Relaxed structures: Zn2V2O7

Biaxial strain was applied to Zn2V2O7 in the (001) plane. Positive strain is tensile. The atoms and the rest of the lattice relaxed, so that the only stress is the imposed one.

Zn2V2O7 (C2/m), unstable to distortion according to a learned potential, relaxed in HSE06 (VASP):
{"group": "C2/m", "cell": {"a": 6.914, "b": 8.414, "c": 4.998, "beta": 108.06}, "sites": [["O", "2c", 0, 0, 0.5], ["O", "4i", 0.0861, 0.5, 0.2784], ["O", "8j", 0.2161, 0.1638, 0.2114], ["V", "4i", 0.2219, 0, 0.404], ["Zn", "4g", 0, 0.3155, 0]]}

Zn2V2O7 (C2/m), -1.5% biaxial strain in the (001) plane, relaxed in HSE06 (VASP):
{"group": "C2/m", "cell": {"a": 6.831, "b": 8.284, "c": 5.032, "beta": 107.11}, "sites": [["O", "2c", 0, 0, 0.5], ["O", "4i", 0.0846, 0.5, 0.2789], ["O", "8j", 0.2197, 0.1659, 0.2141], ["V", "4i", 0.2261, 0, 0.4063], ["Zn", "4g", 0, 0.3144, 0]]}

Zn2V2O7 (C2/m), -1.5% biaxial strain in the (001) plane, relaxed in PBEsol (VASP) (doubtful: it relaxed to a cell whose proportions differ from the given one's by over 8%):
{"group": "C2/m", "cell": {"a": 6.328, "b": 8.381, "c": 5.044, "beta": 102.93}, "sites": [["O", "2c", 0, 0, 0.5], ["O", "4i", 0.0735, 0.5, 0.2785], ["O", "8j", 0.2259, 0.17, 0.2101], ["V", "4i", 0.2459, 0, 0.3983], ["Zn", "4g", 0, 0.314, 0]]}

Zn2V2O7 (C2/m), -1.5% biaxial strain in the (001) plane, relaxed in r2SCAN (VASP):
{"group": "C2/m", "cell": {"a": 6.408, "b": 8.365, "c": 5.038, "beta": 103.46}, "sites": [["O", "2c", 0, 0, 0.5], ["O", "4i", 0.0748, 0.5, 0.2784], ["O", "8j", 0.2259, 0.1698, 0.2107], ["V", "4i", 0.2435, 0, 0.3999], ["Zn", "4g", 0, 0.3138, 0]]}

Zn2V2O7 (C2/m), -3% biaxial strain in the (001) plane, relaxed in HSE06 (VASP):
{"group": "C2/m", "cell": {"a": 6.724, "b": 8.158, "c": 5.063, "beta": 105.86}, "sites": [["O", "2c", 0, 0, 0.5], ["O", "4i", 0.0825, 0.5, 0.2796], ["O", "8j", 0.2236, 0.1683, 0.2164], ["V", "4i", 0.2313, 0, 0.4083], ["Zn", "4g", 0, 0.3133, 0]]}

Zn2V2O7 (C2/m), -3% biaxial strain in the (001) plane, relaxed in PBEsol (VASP) (doubtful: it relaxed to a cell whose proportions differ from the given one's by over 8%):
{"group": "C2/m", "cell": {"a": 6.232, "b": 8.253, "c": 5.104, "beta": 101.83}, "sites": [["O", "2c", 0, 0, 0.5], ["O", "4i", 0.0744, 0.5, 0.2805], ["O", "8j", 0.2283, 0.1724, 0.2121], ["V", "4i", 0.25, 0, 0.3986], ["Zn", "4g", 0, 0.3133, 0]]}

Zn2V2O7 (C2/m), -3% biaxial strain in the (001) plane, relaxed in r2SCAN (VASP):
{"group": "C2/m", "cell": {"a": 6.31, "b": 8.237, "c": 5.098, "beta": 102.39}, "sites": [["O", "2c", 0, 0, 0.5], ["O", "4i", 0.0745, 0.5, 0.2805], ["O", "8j", 0.2277, 0.1721, 0.2125], ["V", "4i", 0.2476, 0, 0.4001], ["Zn", "4g", 0, 0.3137, 0]]}

Zn2V2O7 (C2/m), -4.5% biaxial strain in the (001) plane, relaxed in HSE06 (VASP):
{"group": "C2/m", "cell": {"a": 6.618, "b": 8.032, "c": 5.098, "beta": 104.52}, "sites": [["O", "2c", 0, 0, 0.5], ["O", "4i", 0.0811, 0.5, 0.2805], ["O", "8j", 0.2273, 0.1708, 0.2184], ["V", "4i", 0.2365, 0, 0.4095], ["Zn", "4g", 0, 0.312, 0]]}

Zn2V2O7 (C2/m), -4.5% biaxial strain in the (001) plane, relaxed in PBEsol (VASP) (doubtful: it relaxed to a cell whose proportions differ from the given one's by over 8%):
{"group": "C2/m", "cell": {"a": 6.136, "b": 8.126, "c": 5.169, "beta": 100.76}, "sites": [["O", "2c", 0, 0, 0.5], ["O", "4i", 0.0762, 0.5, 0.2829], ["O", "8j", 0.2304, 0.1748, 0.2137], ["V", "4i", 0.2463, 0.5, 0.6016], ["Zn", "4g", 0, 0.3127, 0]]}

Zn2V2O7 (C2/m), -4.5% biaxial strain in the (001) plane, relaxed in r2SCAN (VASP):
{"group": "C2/m", "cell": {"a": 6.212, "b": 8.11, "c": 5.159, "beta": 101.25}, "sites": [["O", "2c", 0, 0, 0.5], ["O", "4i", 0.0755, 0.5, 0.2828], ["O", "8j", 0.2301, 0.1746, 0.2141], ["V", "4i", 0.2483, 0.5, 0.5999], ["Zn", "4g", 0, 0.3126, 0]]}

Zn2V2O7 (C2/m), -4.5% biaxial strain in the (001) plane, other dimensions held, relaxed in HSE06 (VASP):
{"group": "C2/m", "cell": {"a": 6.626, "b": 8.032, "c": 4.983, "beta": 107.61}, "sites": [["O", "2c", 0, 0, 0.5], ["O", "4i", 0.076, 0.5, 0.2767], ["O", "8j", 0.2291, 0.1717, 0.2178], ["V", "4i", 0.2319, 0, 0.4069], ["Zn", "4g", 0, 0.3118, 0]]}

Zn2V2O7 (C2/m), -4.5% biaxial strain in the (001) plane, other dimensions held, relaxed in PBEsol (VASP) (doubtful: it relaxed to a cell whose proportions differ from the given one's by over 8%):
{"group": "C2/m", "cell": {"a": 6.136, "b": 8.126, "c": 4.975, "beta": 103.42}, "sites": [["O", "2c", 0, 0, 0.5], ["O", "4i", 0.0708, 0.5, 0.2737], ["O", "8j", 0.2333, 0.1775, 0.218], ["V", "4i", 0.2498, 0.5, 0.6007], ["Zn", "4g", 0, 0.3115, 0]]}

Zn2V2O7 (C2/m), -4.5% biaxial strain in the (001) plane, other dimensions held, relaxed in r2SCAN (VASP):
{"group": "C2/m", "cell": {"a": 6.214, "b": 8.11, "c": 4.973, "beta": 103.97}, "sites": [["O", "2c", 0, 0, 0.5], ["O", "4i", 0.0705, 0.5, 0.2742], ["O", "8j", 0.2328, 0.1769, 0.2176], ["V", "4i", 0.248, 0, 0.4006], ["Zn", "4g", 0, 0.3115, 0]]}
